Crystal record: Sr4AsP3F4 (Cm)

This crystal was derived from BaAsF (Cmcm) by replacing Ba by Sr, then replacing 75% of the As by P in an ordered pattern.

We optimised the atoms and lattice with plane-wave r2SCAN in our DFT code, keeping the symmetry. For comparison we relaxed it with PBEsol (our DFT code) and the machine-learned potential PET-MAD-S 1.6.

Computing times, on virtual CPUs of a shared AMD EPYC server
Method | k-points | One run
r2SCAN (our DFT code) | 5×5×5 | 2 min on 1 CPU
r2SCAN (VASP) | 5×5×5 | not given
PBEsol (our DFT code) | 5×5×5 | 79 s on 1 CPU
MS1 (VASP) | 5×5×5 | not given
r2SCAN+D3(BJ) (our DFT code) | 5×5×5 | 70 s on 1 CPU
HSE06 (our DFT code) | 5×5×5 | 2.8 min on 4 CPUs
PET-MAD-S 1.6 | n/a | under 1 s on 1 CPU
One run is the wall time to compute the 12-atom cell from scratch, at fixed geometry with those k-points, plus any analysis of its bands, orbitals and charges, which differs between methods.

The formation energy's elemental references include orthorhombic P. The density of states is a broadened average over interpolated bands, and can be 20% or more from the value at the Fermi level itself.

The crystal is monoclinic (Cm). Its primitive cell in extended XYZ format, in Å:
12
Lattice="4.2123 0 4.0137 -4.2123 0 4.0137 2.1061 -6.9564 0" pbc="T T T"
F 4.212 -3.554 3.009
F 0 -3.554 3.011
F -2.107 -3.42 5.017
F 2.107 -3.388 5.017
P 2.106 -0.579 2.896
P -2.106 -0.579 3.125
P 0.002 -6.36 5.017
As 4.211 -6.402 5.017
Sr 2.106 -4.867 3.01
Sr 2.106 -4.867 7.025
Sr 0.003 -2.084 5.017
Sr -0.003 -2.082 1.003

Method | Formation energy (eV/atom) | Volume per atom (Å³) | Bulk modulus (GPa) | Density of states within 0.4 eV of E_F (states/eV per atom)
r2SCAN | −2.571 | 19.60 | n/a | 0.15
PBEsol | −2.360 | 19.06 | n/a | 0.16
PET-MAD-S 1.6 | −2.601 | 19.78 | 58 | n/a

It has no band gap in r2SCAN, and the states at the Fermi level are mainly P p. It has none in HSE06 either.

At 0 K, PET-MAD-S 1.6 finds no imaginary vibration in a supercell of 48 atoms.